Relaxed structures: W3Te4

A uniaxial stress strained W3Te4 along [1-100]. Positive strain is tensile. The atoms and the rest of the lattice relaxed, so that the only stress is the imposed one.

W3Te4 (P63/m), relaxed in SOGGA (VASP):
{"group": "P6_3/m", "cell": {"a": 10.359, "c": 3.441}, "sites": [["Te", "2d", "1/3", "2/3", 0.75], ["Te", "6h", 0.0658, 0.7429, 0.25], ["W", "6h", 0.0922, 0.4869, 0.25]]}

W3Te4 (P63/m), relaxed in MS2 (VASP):
{"group": "P6_3/m", "cell": {"a": 10.374, "c": 3.447}, "sites": [["Te", "2d", "1/3", "2/3", 0.75], ["Te", "6h", 0.066, 0.7421, 0.25], ["W", "6h", 0.0911, 0.4867, 0.25]]}

W3Te4 (P63/m), -3% uniaxial strain along [1-100], relaxed in r2SCAN (our DFT code):
{"group": "P2_1/m", "cell": {"a": 10.363, "b": 3.554, "c": 10.393, "beta": 117.88}, "sites": [["Te", "2e", 0.0655, 0.25, 0.3235], ["Te", "2e", 0.2645, 0.25, 0.9415], ["Te", "2e", 0.3293, 0.75, 0.2654], ["Te", "2e", 0.3314, 0.75, 0.6682], ["W", "2e", 0.0856, 0.25, 0.5995], ["W", "2e", 0.3989, 0.25, 0.4879], ["W", "2e", 0.4858, 0.75, 0.0898]]}

W3Te4 (P63/m), -3% uniaxial strain along [1-100], relaxed in PBEsol (our DFT code):
{"group": "P2_1/m", "cell": {"a": 10.202, "b": 3.494, "c": 10.213, "beta": 118.01}, "sites": [["Te", "2e", 0.067, 0.25, 0.3206], ["Te", "2e", 0.2573, 0.25, 0.9377], ["Te", "2e", 0.3241, 0.75, 0.26], ["Te", "2e", 0.3327, 0.75, 0.6695], ["W", "2e", 0.0895, 0.25, 0.6034], ["W", "2e", 0.3959, 0.25, 0.4885], ["W", "2e", 0.485, 0.75, 0.0914]]}

W3Te4 (P63/m), -3% uniaxial strain along [1-100], relaxed in SOGGA (VASP):
{"group": "P2_1/m", "cell": {"a": 10.147, "b": 3.464, "c": 10.156, "beta": 118.01}, "sites": [["Te", "2e", 0.0672, 0.25, 0.3195], ["Te", "2e", 0.2554, 0.25, 0.9371], ["Te", "2e", 0.3225, 0.75, 0.2587], ["Te", "2e", 0.3331, 0.75, 0.67], ["W", "2e", 0.0914, 0.25, 0.6049], ["W", "2e", 0.3945, 0.25, 0.4889], ["W", "2e", 0.485, 0.75, 0.0927]]}

W3Te4 (P63/m), -1.5% uniaxial strain along [1-100], relaxed in r2SCAN (our DFT code):
{"group": "P2_1/m", "cell": {"a": 10.474, "b": 3.543, "c": 10.482, "beta": 118.98}, "sites": [["Te", "2e", 0.0645, 0.25, 0.3254], ["Te", "2e", 0.2641, 0.25, 0.9385], ["Te", "2e", 0.3283, 0.75, 0.2641], ["Te", "2e", 0.3324, 0.75, 0.6672], ["W", "2e", 0.0865, 0.25, 0.6003], ["W", "2e", 0.3991, 0.25, 0.487], ["W", "2e", 0.4861, 0.75, 0.0887]]}

W3Te4 (P63/m), -1.5% uniaxial strain along [1-100], relaxed in PBEsol (our DFT code):
{"group": "P2_1/m", "cell": {"a": 10.309, "b": 3.481, "c": 10.312, "beta": 119.01}, "sites": [["Te", "2e", 0.0664, 0.25, 0.3224], ["Te", "2e", 0.258, 0.25, 0.9359], ["Te", "2e", 0.3241, 0.75, 0.259], ["Te", "2e", 0.333, 0.75, 0.6679], ["W", "2e", 0.09, 0.25, 0.6037], ["W", "2e", 0.3961, 0.25, 0.4874], ["W", "2e", 0.4857, 0.75, 0.091]]}

W3Te4 (P63/m), -1.5% uniaxial strain along [1-100], relaxed in SOGGA (VASP):
{"group": "P2_1/m", "cell": {"a": 10.253, "b": 3.452, "c": 10.256, "beta": 119.03}, "sites": [["Te", "2e", 0.0666, 0.25, 0.3212], ["Te", "2e", 0.2563, 0.25, 0.9355], ["Te", "2e", 0.3226, 0.75, 0.2576], ["Te", "2e", 0.3332, 0.75, 0.6682], ["W", "2e", 0.0918, 0.25, 0.6051], ["W", "2e", 0.3947, 0.25, 0.4878], ["W", "2e", 0.4859, 0.75, 0.0925]]}

W3Te4 (P63/m), +1.5% uniaxial strain along [1-100], relaxed in r2SCAN (our DFT code):
{"group": "P2_1/m", "cell": {"a": 10.523, "b": 3.528, "c": 10.681, "beta": 119.43}, "sites": [["Te", "2e", 0.065, 0.75, 0.3281], ["Te", "2e", 0.2653, 0.75, 0.9391], ["Te", "2e", 0.3298, 0.25, 0.2671], ["Te", "2e", 0.3332, 0.25, 0.6679], ["W", "2e", 0.0857, 0.75, 0.5985], ["W", "2e", 0.3986, 0.75, 0.4869], ["W", "2e", 0.487, 0.25, 0.0882]]}

W3Te4 (P63/m), +1.5% uniaxial strain along [1-100], relaxed in PBEsol (our DFT code):
{"group": "P2_1/m", "cell": {"a": 10.367, "b": 3.462, "c": 10.519, "beta": 119.5}, "sites": [["Te", "2e", 0.0669, 0.75, 0.3256], ["Te", "2e", 0.2587, 0.75, 0.9346], ["Te", "2e", 0.3261, 0.25, 0.2612], ["Te", "2e", 0.3343, 0.25, 0.6681], ["W", "2e", 0.0896, 0.75, 0.6022], ["W", "2e", 0.3958, 0.75, 0.4868], ["W", "2e", 0.486, 0.25, 0.0901]]}

W3Te4 (P63/m), +1.5% uniaxial strain along [1-100], relaxed in SOGGA (VASP):
{"group": "P2_1/m", "cell": {"a": 10.31, "b": 3.433, "c": 10.463, "beta": 119.51}, "sites": [["Te", "2e", 0.067, 0.75, 0.3245], ["Te", "2e", 0.2572, 0.75, 0.9339], ["Te", "2e", 0.3247, 0.25, 0.2596], ["Te", "2e", 0.3346, 0.25, 0.6681], ["W", "2e", 0.0916, 0.75, 0.6037], ["W", "2e", 0.3945, 0.75, 0.4871], ["W", "2e", 0.4862, 0.25, 0.0917]]}

W3Te4 (P63/m), +3% uniaxial strain along [1-100], relaxed in r2SCAN (our DFT code):
{"group": "P2_1/m", "cell": {"a": 10.461, "b": 3.523, "c": 10.762, "beta": 118.71}, "sites": [["Te", "2e", 0.0663, 0.75, 0.3279], ["Te", "2e", 0.2681, 0.75, 0.9441], ["Te", "2e", 0.3322, 0.25, 0.669], ["Te", "2e", 0.333, 0.25, 0.2706], ["W", "2e", 0.0835, 0.75, 0.5957], ["W", "2e", 0.398, 0.75, 0.4871], ["W", "2e", 0.4884, 0.25, 0.09]]}

W3Te4 (P63/m), +3% uniaxial strain along [1-100], relaxed in PBEsol (our DFT code):
{"group": "P2_1/m", "cell": {"a": 10.312, "b": 3.455, "c": 10.616, "beta": 118.94}, "sites": [["Te", "2e", 0.0678, 0.75, 0.3261], ["Te", "2e", 0.2602, 0.75, 0.9365], ["Te", "2e", 0.3284, 0.25, 0.2641], ["Te", "2e", 0.3346, 0.25, 0.6693], ["W", "2e", 0.0883, 0.75, 0.6], ["W", "2e", 0.3954, 0.75, 0.487], ["W", "2e", 0.4862, 0.25, 0.0908]]}

W3Te4 (P63/m), +3% uniaxial strain along [1-100], relaxed in LDA (VASP):
{"group": "P2_1/m", "cell": {"a": 10.251, "b": 3.437, "c": 10.555, "beta": 118.95}, "sites": [["Te", "2e", 0.0681, 0.75, 0.3254], ["Te", "2e", 0.2592, 0.75, 0.9359], ["Te", "2e", 0.3276, 0.25, 0.2628], ["Te", "2e", 0.3345, 0.25, 0.6691], ["W", "2e", 0.0878, 0.75, 0.5998], ["W", "2e", 0.3957, 0.75, 0.4865], ["W", "2e", 0.4858, 0.25, 0.0904]]}

W3Te4 (P63/m), +3% uniaxial strain along [1-100], relaxed in SOGGA (VASP):
{"group": "P2_1/m", "cell": {"a": 10.259, "b": 3.426, "c": 10.564, "beta": 118.99}, "sites": [["Te", "2e", 0.0678, 0.75, 0.3255], ["Te", "2e", 0.2581, 0.75, 0.9348], ["Te", "2e", 0.3268, 0.25, 0.2624], ["Te", "2e", 0.3355, 0.25, 0.6695], ["W", "2e", 0.0906, 0.75, 0.6016], ["W", "2e", 0.3943, 0.75, 0.4873], ["W", "2e", 0.486, 0.25, 0.0918]]}

W3Te4 (P63/m), +3% uniaxial strain along [1-100], relaxed in MS2 (VASP):
{"group": "P2_1/m", "cell": {"a": 10.274, "b": 3.432, "c": 10.575, "beta": 118.96}, "sites": [["Te", "2e", 0.0682, 0.75, 0.3262], ["Te", "2e", 0.2598, 0.75, 0.9359], ["Te", "2e", 0.328, 0.25, 0.2633], ["Te", "2e", 0.3346, 0.25, 0.6691], ["W", "2e", 0.089, 0.75, 0.6005], ["W", "2e", 0.3953, 0.75, 0.487], ["W", "2e", 0.4864, 0.25, 0.0914]]}

W3Te4 (P63/m), +3% uniaxial strain along [1-100], relaxed in HSE06 (our DFT code):
{"group": "P2_1/m", "cell": {"a": 10.369, "b": 3.482, "c": 10.674, "beta": 118.79}, "sites": [["Te", "2e", 0.0663, 0.75, 0.3269], ["Te", "2e", 0.2663, 0.75, 0.9413], ["Te", "2e", 0.3318, 0.25, 0.2688], ["Te", "2e", 0.3334, 0.25, 0.6691], ["W", "2e", 0.086, 0.75, 0.5974], ["W", "2e", 0.3964, 0.75, 0.4872], ["W", "2e", 0.4878, 0.25, 0.0917]]}

W3Te4 (P63/m), +3% uniaxial strain along [1-100], other dimensions held, relaxed in r2SCAN (our DFT code):
{"group": "P2_1/m", "cell": {"a": 10.583, "b": 3.536, "c": 10.822, "beta": 119.27}, "sites": [["Te", "2e", 0.0619, 0.25, 0.7289], ["Te", "2e", 0.2645, 0.25, 0.3301], ["Te", "2e", 0.3267, 0.75, 0.0576], ["Te", "2e", 0.3359, 0.75, 0.6685], ["W", "2e", 0.0879, 0.25, 0.4871], ["W", "2e", 0.3998, 0.25, 0.9114], ["W", "2e", 0.4877, 0.75, 0.4042]]}

W3Te4 (P63/m), +3% uniaxial strain along [1-100], other dimensions held, relaxed in PBEsol (our DFT code):
{"group": "P2_1/m", "cell": {"a": 10.416, "b": 3.47, "c": 10.651, "beta": 119.27}, "sites": [["Te", "2e", 0.0645, 0.25, 0.7351], ["Te", "2e", 0.2603, 0.25, 0.3281], ["Te", "2e", 0.3259, 0.75, 0.0643], ["Te", "2e", 0.3345, 0.75, 0.6687], ["W", "2e", 0.0905, 0.25, 0.4871], ["W", "2e", 0.3967, 0.25, 0.9103], ["W", "2e", 0.4878, 0.75, 0.4]]}

W3Te4 (P63/m), +3% uniaxial strain along [1-100], other dimensions held, relaxed in SOGGA (VASP):
{"group": "P2_1/m", "cell": {"a": 10.359, "b": 3.441, "c": 10.593, "beta": 119.27}, "sites": [["Te", "2e", 0.0649, 0.25, 0.7367], ["Te", "2e", 0.2594, 0.25, 0.3272], ["Te", "2e", 0.3255, 0.75, 0.0654], ["Te", "2e", 0.334, 0.75, 0.6687], ["W", "2e", 0.0922, 0.25, 0.4873], ["W", "2e", 0.3951, 0.25, 0.9086], ["W", "2e", 0.4885, 0.75, 0.3984]]}
